Computed properties of TaSnPt2Se8 (P2/m)

The starting structure is that of PtSe2 (P-3m1), with 1/4 of the Pt replaced by Sn and 1/4 of the Pt replaced by Ta in one ordered arrangement.

Method
Structure relaxed by r2SCAN+D3(BJ) in the program VASP. Relaxed separately: rev-vdW-DF2 (VASP).

Computing times, on virtual CPUs of a shared Intel Xeon server
Method | k-points | One run
r2SCAN+D3(BJ) (VASP) | 6×5×5 | not given
r2SCAN+D3(BJ) (GPAW) | 6×5×5 | 6.2 min on 8 CPUs
rev-vdW-DF2 (VASP) | 6×5×5 | not given
r2SCAN+rVV10 (VASP) | 6×5×5 | not given
One run is the wall time to compute the 12-atom cell from scratch, at fixed geometry with those k-points, plus any analysis of its bands, orbitals and charges, which differs between methods.

A machine-learned potential finds that this structure, once disturbed, distorts and gains at least 23 meV per atom. The density of states is a broadened average over interpolated bands, and can be 20% or more from the value at the Fermi level itself.

Structure
The crystal is monoclinic (P2/m). Its primitive cell in fractional coordinates:
a, b, c = 5.798, 7.577, 6.319 Å; α, β, γ = 90°, 90.61°, 90°
Se 0.7403 0.7616 0.3239
Se 0.2417 0.5 0.1384
Se 0.7559 0 0.8402
Se 0.2597 0.7616 0.6761
Se 0.7403 0.2384 0.3239
Se 0.2441 0 0.1598
Se 0.7583 0.5 0.8616
Se 0.2597 0.2384 0.6761
Sn 0 0.5 0.5
Ta 0 0 0.5
Pt 0 0.752 0
Pt 0 0.248 0

Properties
Property | r2SCAN+D3(BJ) | rev-vdW-DF2
Formation energy (eV/atom) | −0.482 | −0.398
Volume per atom (Å³) | 23.13 | 22.94
Density of states within 0.4 eV of E_F (states/eV per atom) | 0.44 | 0.46

It has no band gap in r2SCAN+D3(BJ), and the states at the Fermi level are mainly Ta d, Se p and Pt d.